Hexagonal Zr9V4Co from first principles

The starting structure is that of Zr9Mo4Co (P63/mmc), with Mo replaced by V.

Method
VASP relaxed the atoms and the lattice in PBE, with PBE PAW potentials (V_pv, Co, Zr_sv), a 520 eV cutoff, Gaussian smearing of 0.1 eV and 4×4×3 k-points along the computed cell's own vectors. The spins are collinear and spin–orbit coupling is left out, so no moment has an orbital part. An atom's moment is the part within a sphere round it, so the atoms' moments needn't add up to the cell's.

Computing times, on virtual CPUs of a shared server
Method | k-points | Work | Runs | Total CPU time
PBE (VASP) | 4×4×3 | 1 cell of 28 atoms, relaxed | 5 | 6.4 h
A total includes any relaxation, mostly from another method's geometry, and further runs for band edges, spin states, other properties or references, whose cells and meshes can differ.

The PBE formation energy is against the pure elements, each relaxed by the same method, and has no fitted corrections. In a test on known compounds, such values lay typically 0.05 eV per atom from measured enthalpies, and over 0.18 in one case of ten. It doesn't show whether the crystal is stable against other compounds.

Structure
The crystal is hexagonal (P63/mmc). Its 28-atom cell in extended XYZ format, in Å:
28
Lattice="8.8473 0 0 -4.4236 7.662 0 0 0 8.045" pbc="T T T"
V 0 0 4.023
V 0 0 0
V 3.016 6.849 6.034
V 1.408 0.813 2.011
V -3.016 6.849 6.034
V 0 1.626 6.034
V 4.424 6.036 2.011
V 7.439 0.813 2.011
Co 4.424 2.554 6.034
Co 0 5.108 2.011
Zr -1.643 4.159 6.034
Zr 6.067 3.503 2.011
Zr 1.643 4.159 6.034
Zr 0 7.005 6.034
Zr 4.424 0.657 2.011
Zr 2.781 3.503 2.011
Zr 2.645 1.527 4.49
Zr 1.779 6.135 0.468
Zr 6.202 1.527 4.49
Zr 4.424 4.608 4.49
Zr 0 3.054 0.468
Zr -1.779 6.135 0.468
Zr 1.779 6.135 3.555
Zr 0 3.054 3.555
Zr -1.779 6.135 3.555
Zr 6.202 1.527 7.577
Zr 4.424 4.608 7.577
Zr 2.645 1.527 7.577

Spin moments in μB, in the same order of atoms:
PBE: 0.00 0.00 0.00 0.00 0.00 0.00 0.00 0.00 0.00 0.00 0.00 0.00 0.00 0.00 0.00 0.00 0.00 0.00 0.00 0.00 0.00 0.00 0.00 0.00 0.00 0.00 0.00 0.00

Results
Property | Method and value
Net spin moment of the 28-atom cell | PBE gives 0.00 μB
Formation energy | PBE gives −0.036 eV/atom
Volume | PBE gives 19.48 Å³ per atom

In PBE the state given has no atom with a moment of 0.1 μB or more, and no gap or one of under 0.1 eV. Its spins started with sizes of 2.5 μB on V and 2.5 μB on Co. The crystal was first relaxed from a start with parallel spins, and two other patterns of signs were then tried at that geometry. Both ended with much the same moments as the first. An order that wasn't tried may lie lower. The relaxation kept the symmetry of the atoms and their starting spins. Any distortions of under 0.02 Å were then averaged out.